Relaxed structures: Ta2Mo2SSe7

The amount of As in Ta2Mo2SSe7 was varied, by putting it in place of one Se atom (site 4 of 7) in cells of 36 and 12 atoms. In each cell the atoms and the lattice relaxed.

Ta2Mo2SSe7 (P3m1), relaxed in optB88-vdW (SIESTA):
{"group": "P3m1", "cell": {"a": 3.403, "c": 25.939}, "sites": [["Mo", "1a", 0, 0, 0.3719], ["Mo", "1a", 0, 0, 0.8764], ["S", "1a", 0, 0, 0.1891], ["Se", "1a", 0, 0, 0.0633], ["Se", "1a", 0, 0, 0.5579], ["Se", "1a", 0, 0, 0.6902], ["Se", "1c", "2/3", "1/3", 0.3073], ["Se", "1c", "2/3", "1/3", 0.4365], ["Se", "1c", "2/3", "1/3", 0.8118], ["Se", "1c", "2/3", "1/3", 0.941], ["Ta", "1c", "2/3", "1/3", 0.1306], ["Ta", "1c", "2/3", "1/3", 0.6241]]}

As substituting for Se (site 4 of 7) in Ta2Mo2SSe7 (P3m1), 4.76% As, relaxed in r2SCAN+D3(BJ) (VASP):
{"group": "P31m", "cell": {"a": 5.833, "c": 25.563}, "sites": [["As", "1a", 0, 0, 0.059], ["Mo", "3c", 0, 0.6661, 0.1216], ["Mo", "3c", 0, 0.6667, 0.6286], ["S", "3c", 0, 0.6663, 0.813], ["Se", "1a", 0, 0, 0.1854], ["Se", "1a", 0, 0, 0.5647], ["Se", "1a", 0, 0, 0.6925], ["Se", "2b", "1/3", "2/3", 0.0583], ["Se", "2b", "1/3", "2/3", 0.1859], ["Se", "2b", "1/3", "2/3", 0.5647], ["Se", "2b", "1/3", "2/3", 0.6925], ["Se", "3c", 0, 0.6666, 0.4409], ["Se", "3c", 0, 0.6668, 0.3088], ["Se", "3c", 0, 0.6675, 0.9388], ["Ta", "1a", 0, 0, 0.3748], ["Ta", "1a", 0, 0, 0.8717], ["Ta", "2b", "1/3", "2/3", 0.3748], ["Ta", "2b", "1/3", "2/3", 0.8721]]}

As substituting for Se (site 4 of 7) in Ta2Mo2SSe7 (P3m1), 4.76% As, relaxed in PBE+D3(BJ) (VASP):
{"group": "P31m", "cell": {"a": 5.788, "c": 24.928}, "sites": [["As", "1a", 0, 0, 0.056], ["Mo", "3c", 0, 0.666, 0.122], ["Mo", "3c", 0, 0.6667, 0.6282], ["S", "3c", 0, 0.6659, 0.811], ["Se", "1a", 0, 0, 0.1877], ["Se", "1a", 0, 0, 0.562], ["Se", "1a", 0, 0, 0.6944], ["Se", "2b", "1/3", "2/3", 0.0563], ["Se", "2b", "1/3", "2/3", 0.1886], ["Se", "2b", "1/3", "2/3", 0.562], ["Se", "2b", "1/3", "2/3", 0.6944], ["Se", "3c", 0, 0.6666, 0.4435], ["Se", "3c", 0, 0.667, 0.3061], ["Se", "3c", 0, 0.6682, 0.9415], ["Ta", "1a", 0, 0, 0.3748], ["Ta", "1a", 0, 0, 0.8716], ["Ta", "2b", "1/3", "2/3", 0.3747], ["Ta", "2b", "1/3", "2/3", 0.8723]]}

As substituting for Se (site 4 of 7) in Ta2Mo2SSe7 (P3m1), 4.76% As, relaxed in optB88-vdW (SIESTA):
{"group": "P31m", "cell": {"a": 5.904, "c": 25.77}, "sites": [["As", "1a", 0, 0, 0.0577], ["Mo", "3c", 0, 0.6664, 0.1216], ["Mo", "3c", 0, 0.6667, 0.6292], ["S", "3c", 0, 0.6663, 0.8121], ["Se", "1a", 0, 0, 0.1864], ["Se", "1a", 0, 0, 0.5642], ["Se", "1a", 0, 0, 0.6941], ["Se", "2b", "1/3", "2/3", 0.0571], ["Se", "2b", "1/3", "2/3", 0.1869], ["Se", "2b", "1/3", "2/3", 0.5642], ["Se", "2b", "1/3", "2/3", 0.6941], ["Se", "3c", 0, 0.6666, 0.4418], ["Se", "3c", 0, 0.6668, 0.3086], ["Se", "3c", 0, 0.6675, 0.9384], ["Ta", "1a", 0, 0, 0.3752], ["Ta", "1a", 0, 0, 0.8705], ["Ta", "2b", "1/3", "2/3", 0.3751], ["Ta", "2b", "1/3", "2/3", 0.871]]}

As substituting for Se (site 4 of 7) in Ta2Mo2SSe7 (P3m1), 14.3% As, relaxed in r2SCAN+D3(BJ) (VASP):
12
Lattice="3.3738 0 0 -1.6869 -2.9218 0 0 0 -25.4043" pbc="T T T"
As 0 -1.948 -23.939
Mo 1.687 -0.974 -22.364
Se 0 -1.948 -20.705
Se 1.687 -0.974 -17.587
Ta 0 -1.948 -15.903
Se 1.687 -0.974 -14.214
Se 0 -1.948 -11.06
Mo 1.687 -0.974 -9.428
Se 0 -1.948 -7.795
S 1.687 -0.974 -4.714
Ta 0 -1.948 -3.213
Se 1.687 -0.974 -1.504

As substituting for Se (site 4 of 7) in Ta2Mo2SSe7 (P3m1), 14.3% As, relaxed in PBE+D3(BJ) (VASP):
12
Lattice="3.3355 0 0 -1.6678 -2.8886 0 0 0 -24.8526" pbc="T T T"
As 0 -1.926 -23.51
Mo 1.668 -0.963 -21.838
Se 0 -1.926 -20.175
Se 1.668 -0.963 -17.261
Ta 0 -1.926 -15.548
Se 1.668 -0.963 -13.833
Se 0 -1.926 -10.887
Mo 1.668 -0.963 -9.236
Se 0 -1.926 -7.581
S 1.668 -0.963 -4.677
Ta 0 -1.926 -3.155
Se 1.668 -0.963 -1.415

As substituting for Se (site 4 of 7) in Ta2Mo2SSe7 (P3m1), 14.3% As, relaxed in optB88-vdW (SIESTA):
12
Lattice="3.4108 0 0 -1.7054 -2.9538 0 0 0 -25.662" pbc="T T T"
As 0 -1.969 -24.225
Mo 1.705 -0.985 -22.595
Se 0 -1.969 -20.891
Se 1.705 -0.985 -17.753
Ta 0 -1.969 -16.04
Se 1.705 -0.985 -14.324
Se 0 -1.969 -11.18
Mo 1.705 -0.985 -9.509
Se 0 -1.969 -7.837
S 1.705 -0.985 -4.793
Ta 0 -1.969 -3.283
Se 1.705 -0.985 -1.542
